Relaxed structures: HfSn4Se10

Biaxial strain was applied to HfSn4Se10 in the (0001) plane. Positive strain is tensile. The atoms and the rest of the lattice relaxed, so that the only stress is the imposed one.

HfSn4Se10 (P-3m1), -1% biaxial strain in the (0001) plane, relaxed in r2SCAN+D3(BJ) (VASP):
{"group": "P-3m1", "cell": {"a": 3.77, "c": 31.367}, "sites": [["Hf", "1b", 0, 0, 0.5], ["Se", "2d", "1/3", "2/3", 0.151], ["Se", "2d", "1/3", "2/3", 0.3517], ["Se", "2d", "1/3", "2/3", 0.5492], ["Se", "2d", "1/3", "2/3", 0.7499], ["Se", "2d", "1/3", "2/3", 0.9505], ["Sn", "2c", 0, 0, 0.1003], ["Sn", "2c", 0, 0, 0.3009]]}

HfSn4Se10 (P-3m1), -1% biaxial strain in the (0001) plane, relaxed in rev-vdW-DF2 (VASP):
{"group": "P-3m1", "cell": {"a": 3.797, "c": 30.979}, "sites": [["Hf", "1b", 0, 0, 0.5], ["Se", "2d", "1/3", "2/3", 0.1525], ["Se", "2d", "1/3", "2/3", 0.3526], ["Se", "2d", "1/3", "2/3", 0.5502], ["Se", "2d", "1/3", "2/3", 0.7521], ["Se", "2d", "1/3", "2/3", 0.9522], ["Sn", "2c", 0, 0, 0.1001], ["Sn", "2c", 0, 0, 0.3003]]}

HfSn4Se10 (P-3m1), -0.5% biaxial strain in the (0001) plane, relaxed in r2SCAN+D3(BJ) (VASP):
{"group": "P-3m1", "cell": {"a": 3.789, "c": 31.256}, "sites": [["Hf", "1b", 0, 0, 0.5], ["Se", "2d", "1/3", "2/3", 0.151], ["Se", "2d", "1/3", "2/3", 0.3515], ["Se", "2d", "1/3", "2/3", 0.5491], ["Se", "2d", "1/3", "2/3", 0.75], ["Se", "2d", "1/3", "2/3", 0.9505], ["Sn", "2c", 0, 0, 0.1003], ["Sn", "2c", 0, 0, 0.3008]]}

HfSn4Se10 (P-3m1), -0.5% biaxial strain in the (0001) plane, relaxed in rev-vdW-DF2 (VASP):
{"group": "P-3m1", "cell": {"a": 3.816, "c": 30.846}, "sites": [["Hf", "1b", 0, 0, 0.5], ["Se", "2d", "1/3", "2/3", 0.1525], ["Se", "2d", "1/3", "2/3", 0.3524], ["Se", "2d", "1/3", "2/3", 0.5501], ["Se", "2d", "1/3", "2/3", 0.7523], ["Se", "2d", "1/3", "2/3", 0.9523], ["Sn", "2c", 0, 0, 0.1001], ["Sn", "2c", 0, 0, 0.3001]]}

HfSn4Se10 (P-3m1), +0.5% biaxial strain in the (0001) plane, relaxed in r2SCAN+D3(BJ) (VASP):
{"group": "P-3m1", "cell": {"a": 3.827, "c": 31.022}, "sites": [["Hf", "1b", 0, 0, 0.5], ["Se", "2d", "1/3", "2/3", 0.1509], ["Se", "2d", "1/3", "2/3", 0.3512], ["Se", "2d", "1/3", "2/3", 0.5489], ["Se", "2d", "1/3", "2/3", 0.7503], ["Se", "2d", "1/3", "2/3", 0.9505], ["Sn", "2c", 0, 0, 0.1002], ["Sn", "2c", 0, 0, 0.3005]]}

HfSn4Se10 (P-3m1), +0.5% biaxial strain in the (0001) plane, relaxed in rev-vdW-DF2 (VASP):
{"group": "P-3m1", "cell": {"a": 3.855, "c": 30.562}, "sites": [["Hf", "1b", 0, 0, 0.5], ["Se", "2d", "1/3", "2/3", 0.1525], ["Se", "2d", "1/3", "2/3", 0.3522], ["Se", "2d", "1/3", "2/3", 0.55], ["Se", "2d", "1/3", "2/3", 0.7527], ["Se", "2d", "1/3", "2/3", 0.9524], ["Sn", "2c", 0, 0, 0.1001], ["Sn", "2c", 0, 0, 0.2998]]}

HfSn4Se10 (P-3m1), +1% biaxial strain in the (0001) plane, relaxed in r2SCAN+D3(BJ) (VASP):
{"group": "P-3m1", "cell": {"a": 3.847, "c": 30.895}, "sites": [["Hf", "1b", 0, 0, 0.5], ["Se", "2d", "1/3", "2/3", 0.1509], ["Se", "2d", "1/3", "2/3", 0.351], ["Se", "2d", "1/3", "2/3", 0.5489], ["Se", "2d", "1/3", "2/3", 0.7505], ["Se", "2d", "1/3", "2/3", 0.9506], ["Sn", "2c", 0, 0, 0.1001], ["Sn", "2c", 0, 0, 0.3002]]}

HfSn4Se10 (P-3m1), +1% biaxial strain in the (0001) plane, relaxed in rev-vdW-DF2 (VASP):
{"group": "P-3m1", "cell": {"a": 3.874, "c": 30.41}, "sites": [["Hf", "1b", 0, 0, 0.5], ["Se", "2d", "1/3", "2/3", 0.1526], ["Se", "2d", "1/3", "2/3", 0.352], ["Se", "2d", "1/3", "2/3", 0.55], ["Se", "2d", "1/3", "2/3", 0.7529], ["Se", "2d", "1/3", "2/3", 0.9525], ["Sn", "2c", 0, 0, 0.1], ["Sn", "2c", 0, 0, 0.2996]]}

HfSn4Se10 (P-3m1), +1% biaxial strain in the (0001) plane, other dimensions held, relaxed in r2SCAN+D3(BJ) (VASP):
{"group": "P-3m1", "cell": {"a": 3.847, "c": 31.138}, "sites": [["Hf", "1b", 0, 0, 0.5], ["Se", "2d", "1/3", "2/3", 0.1506], ["Se", "2d", "1/3", "2/3", 0.3508], ["Se", "2d", "1/3", "2/3", 0.5485], ["Se", "2d", "1/3", "2/3", 0.75], ["Se", "2d", "1/3", "2/3", 0.9502], ["Sn", "2c", 0, 0, 0.1002], ["Sn", "2c", 0, 0, 0.3004]]}

HfSn4Se10 (P-3m1), +1% biaxial strain in the (0001) plane, other dimensions held, relaxed in rev-vdW-DF2 (VASP):
{"group": "P-3m1", "cell": {"a": 3.874, "c": 30.707}, "sites": [["Hf", "1b", 0, 0, 0.5], ["Se", "2d", "1/3", "2/3", 0.1521], ["Se", "2d", "1/3", "2/3", 0.3517], ["Se", "2d", "1/3", "2/3", 0.5495], ["Se", "2d", "1/3", "2/3", 0.7524], ["Se", "2d", "1/3", "2/3", 0.952], ["Sn", "2c", 0, 0, 0.1001], ["Sn", "2c", 0, 0, 0.2997]]}
